Relaxed structures: Zr6CN5

The amount of S in Zr6CN5 was varied, by putting it in place of one N atom (site 2 of 3) in cells of 48 and 12 atoms. In each cell the atoms and the lattice relaxed.

Zr6CN5 (P-3m1), relaxed in AM05 (Quantum ESPRESSO):
{"group": "P-3m1", "cell": {"a": 3.237, "c": 15.814}, "sites": [["C", "1a", 0, 0, 0], ["N", "1b", 0, 0, 0.5], ["N", "2d", "1/3", "2/3", 0.3343], ["N", "2d", "1/3", "2/3", 0.8298], ["Zr", "2c", 0, 0, 0.2528], ["Zr", "2d", "1/3", "2/3", 0.0835], ["Zr", "2d", "1/3", "2/3", 0.5829]]}

S substituting for N (site 2 of 3) in Zr6CN5 (P-3m1), 5% S, relaxed in r2SCAN (VASP):
{"group": "P3m1", "cell": {"a": 6.564, "c": 16.055}, "sites": [["C", "1c", "2/3", "1/3", 0.0023], ["C", "3d", 0.166, 0.3321, 0.0019], ["N", "1a", 0, 0, 0.1709], ["N", "1b", "1/3", "2/3", 0.3322], ["N", "1b", "1/3", "2/3", 0.8387], ["N", "1c", "2/3", "1/3", 0.4899], ["N", "3d", 0.1674, 0.3348, 0.4979], ["N", "3d", 0.3328, 0.1664, 0.3324], ["N", "3d", 0.3352, 0.1676, 0.8316], ["N", "3d", 0.5003, 0.0006, 0.6659], ["N", "3d", 0.5003, 0.0007, 0.1705], ["S", "1a", 0, 0, 0.6648], ["Zr", "1a", 0, 0, 0.4152], ["Zr", "1a", 0, 0, 0.9185], ["Zr", "1b", "1/3", "2/3", 0.0844], ["Zr", "1b", "1/3", "2/3", 0.5831], ["Zr", "1c", "2/3", "1/3", 0.2517], ["Zr", "1c", "2/3", "1/3", 0.7478], ["Zr", "3d", 0.0014, 0.5007, 0.4147], ["Zr", "3d", 0.1666, 0.3332, 0.2516], ["Zr", "3d", 0.1784, 0.3569, 0.7543], ["Zr", "3d", 0.333, 0.1665, 0.0839], ["Zr", "3d", 0.3583, 0.1792, 0.5761], ["Zr", "3d", 0.5001, 0.0001, 0.9194]]}

S substituting for N (site 2 of 3) in Zr6CN5 (P-3m1), 5% S, relaxed in PBEsol (VASP):
{"group": "P3m1", "cell": {"a": 6.516, "c": 15.922}, "sites": [["C", "1c", "2/3", "1/3", 0.0022], ["C", "3d", 0.1661, 0.3322, 0.0019], ["N", "1a", 0, 0, 0.1705], ["N", "1b", "1/3", "2/3", 0.3322], ["N", "1b", "1/3", "2/3", 0.8385], ["N", "1c", "2/3", "1/3", 0.4908], ["N", "3d", 0.1674, 0.3347, 0.4981], ["N", "3d", 0.3327, 0.1663, 0.3326], ["N", "3d", 0.335, 0.1675, 0.8319], ["N", "3d", 0.5003, 0.0005, 0.6657], ["N", "3d", 0.5004, 0.0008, 0.1701], ["S", "1a", 0, 0, 0.665], ["Zr", "1a", 0, 0, 0.4153], ["Zr", "1a", 0, 0, 0.9181], ["Zr", "1b", "1/3", "2/3", 0.0848], ["Zr", "1b", "1/3", "2/3", 0.5829], ["Zr", "1c", "2/3", "1/3", 0.2517], ["Zr", "1c", "2/3", "1/3", 0.7478], ["Zr", "3d", 0.0018, 0.5009, 0.4146], ["Zr", "3d", 0.1668, 0.3336, 0.2516], ["Zr", "3d", 0.1776, 0.3553, 0.7543], ["Zr", "3d", 0.3331, 0.1666, 0.0844], ["Zr", "3d", 0.3559, 0.178, 0.5761], ["Zr", "3d", 0.5002, 0.0004, 0.919]]}

S substituting for N (site 2 of 3) in Zr6CN5 (P-3m1), 20% S, relaxed in r2SCAN (VASP):
12
Lattice="1.6501 -2.8581 0 1.6501 2.8581 0 0 0 16.7812" pbc="T T T"
C 0 0 0.168
Zr 1.65 0.953 1.486
N 1.65 -0.953 2.852
Zr 0 0 4.14
N 1.65 0.953 5.448
Zr 1.65 -0.953 6.795
N 0 0 8.055
Zr 1.65 0.953 9.291
S 1.65 -0.953 11.165
Zr 0 0 13.038
N 1.65 0.953 14.266
Zr 1.65 -0.953 15.594

S substituting for N (site 2 of 3) in Zr6CN5 (P-3m1), 20% S, relaxed in PBEsol (VASP):
12
Lattice="1.6356 -2.833 0 1.6356 2.833 0 0 0 16.6642" pbc="T T T"
C 0 0 0.166
Zr 1.636 0.944 1.48
N 1.636 -0.944 2.826
Zr 0 0 4.113
N 1.636 0.944 5.411
Zr 1.636 -0.944 6.742
N 0 0 8.005
Zr 1.636 0.944 9.233
S 1.636 -0.944 11.087
Zr 0 0 12.941
N 1.636 0.944 14.167
Zr 1.636 -0.944 15.482

S substituting for N (site 2 of 3) in Zr6CN5 (P-3m1), 20% S, relaxed in AM05 (Quantum ESPRESSO):
12
Lattice="1.6345 -2.831 0 1.6345 2.831 0 0 0 16.6541" pbc="T T T"
C 0 0 0.165
Zr 1.634 0.944 1.478
N 1.634 -0.944 2.825
Zr 0 0 4.111
N 1.634 0.944 5.408
Zr 1.634 -0.944 6.739
N 0 0 8.002
Zr 1.634 0.944 9.228
S 1.634 -0.944 11.081
Zr 0 0 12.933
N 1.634 0.944 14.157
Zr 1.634 -0.944 15.472
